Relaxed structures: Sr3Ti2AlO9

In Sr3Ti2AlO9, one Ti atom in 6 was replaced by Nb, Hf or W. All runs used one cell of 45 atoms, in which the atoms and the lattice relaxed.

Sr3Ti2AlO9 (P-3m1), relaxed in r2SCAN+D3(BJ):
{"group": "P-3m1", "cell": {"a": 5.456, "c": 6.685}, "sites": [["Al", "1b", 0, 0, 0.5], ["O", "3e", 0, 0.5, 0], ["O", "6i", 0.1642, 0.3285, 0.6634], ["Sr", "1a", 0, 0, 0], ["Sr", "2d", "1/3", "2/3", 0.332], ["Ti", "2d", "1/3", "2/3", 0.823]]}

Sr3Ti2AlO9 (P-3m1), relaxed in HSE06:
{"group": "P-3m1", "cell": {"a": 5.461, "c": 6.692}, "sites": [["Al", "1b", 0, 0, 0.5], ["O", "3e", 0, 0.5, 0], ["O", "6i", 0.1648, 0.3297, 0.6641], ["Sr", "1a", 0, 0, 0], ["Sr", "2d", "1/3", "2/3", 0.3323], ["Ti", "2d", "1/3", "2/3", 0.8233]]}

Sr3Ti2AlO9 (P-3m1), relaxed in HISS:
{"group": "P-3m1", "cell": {"a": 5.439, "c": 6.665}, "sites": [["Al", "1b", 0, 0, 0.5], ["O", "3e", 0, 0.5, 0], ["O", "6i", 0.165, 0.3299, 0.6643], ["Sr", "1a", 0, 0, 0], ["Sr", "2d", "1/3", "2/3", 0.3328], ["Ti", "2d", "1/3", "2/3", 0.8236]]}

Nb substituting for Ti in Sr3Ti2AlO9 (P-3m1), 1 in 6, relaxed in r2SCAN:
{"group": "R3", "cell": {"a": 9.506, "c": 20.177}, "sites": [["Al", "9b", 0.0007, 0.6655, 0.4996], ["Nb", "3a", 0, 0, 0.6082], ["O", "9b", 0.0001, 0.8294, 0.5535], ["O", "9b", 0.0003, 0.1679, 0.6663], ["O", "9b", 0.0004, 0.167, 0.9999], ["O", "9b", 0.0005, 0.8316, 0.8877], ["O", "9b", 0.0005, 0.5034, 0.7787], ["O", "9b", 0.1647, 0.6672, 0.8879], ["O", "9b", 0.1648, 0.8311, 0.4451], ["O", "9b", 0.1653, 0.8319, 0.7786], ["O", "9b", 0.167, 0.0006, 0.3335], ["Sr", "3a", 0, 0, 0.1108], ["Sr", "3a", 0, 0, 0.4419], ["Sr", "3a", 0, 0, 0.7791], ["Sr", "9b", 0.0003, 0.6636, 0.6674], ["Sr", "9b", 0.0047, 0.3334, 0.8893], ["Ti", "3a", 0, 0, 0.274], ["Ti", "3a", 0, 0, 0.9417], ["Ti", "9b", 0.0029, 0.3337, 0.0603]]}

Nb substituting for Ti in Sr3Ti2AlO9 (P-3m1), 1 in 6, relaxed in PBEsol:
{"group": "R3", "cell": {"a": 9.473, "c": 20.105}, "sites": [["Al", "9b", 0.0007, 0.6654, 0.8329], ["Nb", "3a", 0, 0, 0.9416], ["O", "9b", 0.0001, 0.8294, 0.8869], ["O", "9b", 0.0003, 0.1682, 0.9997], ["O", "9b", 0.0004, 0.167, 0.3333], ["O", "9b", 0.0005, 0.5035, 0.112], ["O", "9b", 0.0005, 0.8318, 0.2212], ["O", "9b", 0.1648, 0.6673, 0.2214], ["O", "9b", 0.1649, 0.8311, 0.7783], ["O", "9b", 0.1654, 0.832, 0.1119], ["O", "9b", 0.1669, 0.0007, 0.6669], ["Sr", "3a", 0, 0, 0.1125], ["Sr", "3a", 0, 0, 0.4441], ["Sr", "3a", 0, 0, 0.7752], ["Sr", "9b", 0.0004, 0.6635, 0.0008], ["Sr", "9b", 0.0049, 0.3334, 0.2227], ["Ti", "3a", 0, 0, 0.275], ["Ti", "3a", 0, 0, 0.6074], ["Ti", "9b", 0.003, 0.3338, 0.3935]]}

Nb substituting for Ti in Sr3Ti2AlO9 (P-3m1), 1 in 6, relaxed in HSE06:
{"group": "R3", "cell": {"a": 9.484, "c": 20.13}, "sites": [["Al", "9b", 0.0006, 0.6655, 0.833], ["Nb", "3a", 0, 0, 0.9417], ["O", "9b", 0, 0.83, 0.8871], ["O", "9b", 0.0003, 0.1678, 0.9996], ["O", "9b", 0.0006, 0.5031, 0.1118], ["O", "9b", 0.0006, 0.8322, 0.2211], ["O", "9b", 0.0006, 0.167, 0.3331], ["O", "9b", 0.1653, 0.6674, 0.2216], ["O", "9b", 0.1653, 0.8317, 0.7783], ["O", "9b", 0.166, 0.8324, 0.1117], ["O", "9b", 0.167, 0.0008, 0.667], ["Sr", "3a", 0, 0, 0.1124], ["Sr", "3a", 0, 0, 0.4443], ["Sr", "3a", 0, 0, 0.7755], ["Sr", "9b", 0.0004, 0.6639, 0.0008], ["Sr", "9b", 0.0046, 0.3335, 0.2226], ["Ti", "3a", 0, 0, 0.2751], ["Ti", "3a", 0, 0, 0.6075], ["Ti", "9b", 0.0028, 0.3337, 0.3935]]}

Hf substituting for Ti in Sr3Ti2AlO9 (P-3m1), 1 in 6, relaxed in r2SCAN:
{"group": "R3", "cell": {"a": 9.538, "c": 20.246}, "sites": [["Al", "9b", 0.002, 0.6686, 0.1662], ["Hf", "3a", 0, 0, 0.9412], ["O", "9b", 0.0012, 0.1663, 0.3332], ["O", "9b", 0.0017, 0.1738, 0.0017], ["O", "9b", 0.0023, 0.5052, 0.1116], ["O", "9b", 0.0025, 0.8337, 0.2208], ["O", "9b", 0.157, 0.6673, 0.5522], ["O", "9b", 0.1654, 0.8313, 0.7785], ["O", "9b", 0.1661, 0.8314, 0.1126], ["O", "9b", 0.1668, 0.0018, 0.6672], ["O", "9b", 0.1669, 0.6691, 0.2214], ["Sr", "3a", 0, 0, 0.1125], ["Sr", "3a", 0, 0, 0.4441], ["Sr", "3a", 0, 0, 0.7755], ["Sr", "9b", 0.0004, 0.6633, 0.0006], ["Sr", "9b", 0.0037, 0.3335, 0.2224], ["Ti", "3a", 0, 0, 0.275], ["Ti", "3a", 0, 0, 0.6077], ["Ti", "9b", 0.0013, 0.3338, 0.393]]}

Hf substituting for Ti in Sr3Ti2AlO9 (P-3m1), 1 in 6, relaxed in PBEsol:
{"group": "R3", "cell": {"a": 9.506, "c": 20.175}, "sites": [["Al", "9b", 0.0001, 0.6644, 0.4995], ["Hf", "3a", 0, 0, 0.6079], ["O", "9b", 0.0015, 0.1665, 0.9999], ["O", "9b", 0.0019, 0.1742, 0.6683], ["O", "9b", 0.0025, 0.5054, 0.7782], ["O", "9b", 0.0027, 0.834, 0.8875], ["O", "9b", 0.157, 0.6673, 0.2189], ["O", "9b", 0.1654, 0.8312, 0.4451], ["O", "9b", 0.1665, 0.8317, 0.7792], ["O", "9b", 0.1668, 0.002, 0.3339], ["O", "9b", 0.1671, 0.6693, 0.8881], ["Sr", "3a", 0, 0, 0.1107], ["Sr", "3a", 0, 0, 0.4421], ["Sr", "3a", 0, 0, 0.7791], ["Sr", "9b", 0.0005, 0.6634, 0.6672], ["Sr", "9b", 0.0039, 0.3335, 0.8891], ["Ti", "3a", 0, 0, 0.2744], ["Ti", "3a", 0, 0, 0.9418], ["Ti", "9b", 0.0017, 0.3339, 0.0597]]}

Hf substituting for Ti in Sr3Ti2AlO9 (P-3m1), 1 in 6, relaxed in HSE06:
{"group": "R3", "cell": {"a": 9.52, "c": 20.21}, "sites": [["Al", "9b", 0.0022, 0.6687, 0.8329], ["Hf", "3a", 0, 0, 0.6079], ["O", "9b", 0.0014, 0.1662, 0.9997], ["O", "9b", 0.002, 0.1745, 0.6684], ["O", "9b", 0.0027, 0.5052, 0.778], ["O", "9b", 0.0027, 0.8344, 0.8875], ["O", "9b", 0.1569, 0.6673, 0.2189], ["O", "9b", 0.1663, 0.832, 0.445], ["O", "9b", 0.1667, 0.8319, 0.7791], ["O", "9b", 0.1669, 0.0021, 0.334], ["O", "9b", 0.1677, 0.6695, 0.8885], ["Sr", "3a", 0, 0, 0.111], ["Sr", "3a", 0, 0, 0.4424], ["Sr", "3a", 0, 0, 0.7792], ["Sr", "9b", 0.0003, 0.6633, 0.6673], ["Sr", "9b", 0.0038, 0.334, 0.8889], ["Ti", "3a", 0, 0, 0.2745], ["Ti", "3a", 0, 0, 0.9418], ["Ti", "9b", 0.0013, 0.3339, 0.0596]]}

W substituting for Ti in Sr3Ti2AlO9 (P-3m1), 1 in 6, relaxed in r2SCAN:
{"group": "R3", "cell": {"a": 9.488, "c": 20.142}, "sites": [["Al", "9b", 0.0014, 0.6698, 0.1661], ["O", "9b", 0.0006, 0.1677, 0.6666], ["O", "9b", 0.0009, 0.8305, 0.5545], ["O", "9b", 0.001, 0.835, 0.8877], ["O", "9b", 0.0014, 0.502, 0.778], ["O", "9b", 0.1634, 0.0008, 0.9974], ["O", "9b", 0.1644, 0.8299, 0.4459], ["O", "9b", 0.1645, 0.8309, 0.7783], ["O", "9b", 0.1647, 0.6682, 0.8881], ["O", "9b", 0.1657, 0.4989, 0.0002], ["Sr", "3a", 0, 0, 0.1137], ["Sr", "3a", 0, 0, 0.4443], ["Sr", "3a", 0, 0, 0.7744], ["Sr", "9b", 0.0001, 0.3406, 0.8895], ["Sr", "9b", 0.0003, 0.6621, 0.0009], ["Ti", "3a", 0, 0, 0.2754], ["Ti", "3a", 0, 0, 0.607], ["Ti", "9b", 0.0056, 0.3341, 0.3945], ["W", "3a", 0, 0, 0.942]]}

W substituting for Ti in Sr3Ti2AlO9 (P-3m1), 1 in 6, relaxed in PBEsol:
{"group": "R3", "cell": {"a": 9.457, "c": 20.073}, "sites": [["Al", "9b", 0.0013, 0.6696, 0.1661], ["O", "9b", 0.0006, 0.1676, 0.6666], ["O", "9b", 0.0009, 0.8306, 0.5546], ["O", "9b", 0.0011, 0.8347, 0.8876], ["O", "9b", 0.0014, 0.502, 0.7779], ["O", "9b", 0.1641, 0.0008, 0.9976], ["O", "9b", 0.1644, 0.8299, 0.4458], ["O", "9b", 0.1646, 0.8309, 0.7781], ["O", "9b", 0.1649, 0.6683, 0.8882], ["O", "9b", 0.1657, 0.4988, 0.0001], ["Sr", "3a", 0, 0, 0.114], ["Sr", "3a", 0, 0, 0.4443], ["Sr", "3a", 0, 0, 0.7741], ["Sr", "9b", 0.0001, 0.3412, 0.8895], ["Sr", "9b", 0.0004, 0.6616, 0.001], ["Ti", "3a", 0, 0, 0.2755], ["Ti", "3a", 0, 0, 0.607], ["Ti", "9b", 0.0053, 0.3341, 0.3943], ["W", "3a", 0, 0, 0.9421]]}

W substituting for Ti in Sr3Ti2AlO9 (P-3m1), 1 in 6, relaxed in r2SCAN+D3(BJ):
{"group": "R3", "cell": {"a": 9.458, "c": 20.078}, "sites": [["Al", "9b", 0.0014, 0.6697, 0.1661], ["O", "9b", 0.0007, 0.1677, 0.6666], ["O", "9b", 0.001, 0.8304, 0.5544], ["O", "9b", 0.001, 0.8348, 0.8877], ["O", "9b", 0.0014, 0.5022, 0.778], ["O", "9b", 0.1637, 0.0008, 0.9975], ["O", "9b", 0.1643, 0.8298, 0.4459], ["O", "9b", 0.1644, 0.8308, 0.7783], ["O", "9b", 0.1647, 0.6683, 0.8881], ["O", "9b", 0.1658, 0.4988, 0.0002], ["Sr", "3a", 0, 0, 0.1137], ["Sr", "3a", 0, 0, 0.4443], ["Sr", "3a", 0, 0, 0.7743], ["Sr", "9b", 0.0001, 0.3407, 0.8895], ["Sr", "9b", 0.0003, 0.662, 0.001], ["Ti", "3a", 0, 0, 0.2753], ["Ti", "3a", 0, 0, 0.607], ["Ti", "9b", 0.0054, 0.3341, 0.3944], ["W", "3a", 0, 0, 0.942]]}

W substituting for Ti in Sr3Ti2AlO9 (P-3m1), 1 in 6, relaxed in HSE06:
{"group": "R3", "cell": {"a": 9.468, "c": 20.1}, "sites": [["Al", "9b", 0.0016, 0.67, 0.8327], ["O", "9b", 0.0005, 0.1676, 0.3334], ["O", "9b", 0.0008, 0.831, 0.2214], ["O", "9b", 0.0009, 0.8355, 0.5546], ["O", "9b", 0.0013, 0.5014, 0.4444], ["O", "9b", 0.1632, 0.0007, 0.664], ["O", "9b", 0.1649, 0.8305, 0.1123], ["O", "9b", 0.165, 0.8314, 0.4447], ["O", "9b", 0.1652, 0.6681, 0.5549], ["O", "9b", 0.1657, 0.499, 0.6668], ["Sr", "3a", 0, 0, 0.1111], ["Sr", "3a", 0, 0, 0.4411], ["Sr", "3a", 0, 0, 0.7806], ["Sr", "9b", 0.0001, 0.3409, 0.5562], ["Sr", "9b", 0.0004, 0.6621, 0.6676], ["Ti", "3a", 0, 0, 0.2738], ["Ti", "3a", 0, 0, 0.9422], ["Ti", "9b", 0.0057, 0.3342, 0.0611], ["W", "3a", 0, 0, 0.6087]]}

W substituting for Ti in Sr3Ti2AlO9 (P-3m1), 1 in 6, relaxed in HISS:
{"group": "R3", "cell": {"a": 9.429, "c": 20.017}, "sites": [["Al", "9b", 0.0016, 0.6649, 0.4993], ["O", "9b", 0.0005, 0.1676, 0.3333], ["O", "9b", 0.0009, 0.8312, 0.2214], ["O", "9b", 0.001, 0.8358, 0.5548], ["O", "9b", 0.0013, 0.5013, 0.4444], ["O", "9b", 0.1631, 0.001, 0.6641], ["O", "9b", 0.165, 0.8315, 0.4448], ["O", "9b", 0.1652, 0.8307, 0.1123], ["O", "9b", 0.1652, 0.6681, 0.555], ["O", "9b", 0.1657, 0.4989, 0.6668], ["Sr", "3a", 0, 0, 0.1112], ["Sr", "3a", 0, 0, 0.4412], ["Sr", "3a", 0, 0, 0.7806], ["Sr", "9b", 0.0001, 0.3408, 0.5559], ["Sr", "9b", 0.0003, 0.662, 0.6677], ["Ti", "3a", 0, 0, 0.2738], ["Ti", "3a", 0, 0, 0.9423], ["Ti", "9b", 0.0054, 0.3342, 0.0609], ["W", "3a", 0, 0, 0.6087]]}
